Relaxed structures: Be

Films of Be with (11-20) faces were cut to different thicknesses. Each has the bulk's composition, and bare surfaces. The in-plane lattice was held at the bulk's, and all atoms relaxed.

Be (P63/mmc), relaxed in PBE (GPAW):
{"group": "P6_3/mmc", "cell": {"a": 2.277, "c": 3.571}, "sites": [["Be", "2d", "1/3", "2/3", 0.75]]}

The (11-20) surface of Be (P63/mmc), 3.4 Å film, relaxed in PBE (GPAW):
6
Lattice="3.5714 0 0 0 3.9442 0 0 0 15.2678" pbc="T T F"
Be 0.893 0.642 6.577
Be 2.679 3.302 6.577
Be 2.679 1.354 7.634
Be 0.893 2.59 7.634
Be 0.893 0.642 8.691
Be 2.679 3.302 8.691

The (11-20) surface of Be (P63/mmc), 6.8 Å film, relaxed in PBE (GPAW):
12
Lattice="3.5714 0 0 0 3.9442 0 0 0 18.6694" pbc="T T F"
Be 0.893 0.632 6.597
Be 2.679 3.312 6.597
Be 2.679 1.346 7.597
Be 0.893 2.598 7.597
Be 0.893 0.65 8.746
Be 2.679 3.295 8.746
Be 2.679 1.322 9.923
Be 0.893 2.622 9.923
Be 0.893 0.626 11.073
Be 2.679 3.318 11.073
Be 2.679 1.34 12.073
Be 0.893 2.605 12.073

The (11-20) surface of Be (P63/mmc), 10.2 Å film, relaxed in PBE (GPAW):
18
Lattice="3.5714 0 0 0 3.9442 0 0 0 22.0711" pbc="T T F"
Be 0.893 0.643 6.586
Be 2.679 3.302 6.586
Be 2.679 1.34 7.581
Be 0.893 2.604 7.581
Be 0.893 0.657 8.748
Be 2.679 3.287 8.748
Be 2.679 1.314 9.915
Be 0.893 2.631 9.915
Be 0.893 0.639 11.036
Be 2.679 3.305 11.036
Be 2.679 1.314 12.156
Be 0.893 2.631 12.156
Be 0.893 0.657 13.323
Be 2.679 3.287 13.323
Be 2.679 1.34 14.49
Be 0.893 2.604 14.49
Be 0.893 0.643 15.485
Be 2.679 3.302 15.485

The (11-20) surface of Be (P63/mmc), 13.6 Å film, relaxed in PBE (GPAW):
24
Lattice="3.5714 0 0 0 3.9442 0 0 0 25.4727" pbc="T T F"
Be 0.893 0.632 6.604
Be 2.679 3.312 6.604
Be 2.679 1.343 7.584
Be 0.893 2.602 7.584
Be 0.893 0.659 8.762
Be 2.679 3.285 8.762
Be 2.679 1.322 9.918
Be 0.893 2.622 9.918
Be 0.893 0.643 11.027
Be 2.679 3.302 11.027
Be 2.679 1.312 12.159
Be 0.893 2.632 12.159
Be 0.893 0.66 13.314
Be 2.679 3.284 13.314
Be 2.679 1.329 14.446
Be 0.893 2.615 14.446
Be 0.893 0.65 15.555
Be 2.679 3.294 15.555
Be 2.679 1.313 16.711
Be 0.893 2.631 16.711
Be 0.893 0.63 17.889
Be 2.679 3.315 17.889
Be 2.679 1.34 18.869
Be 0.893 2.604 18.869
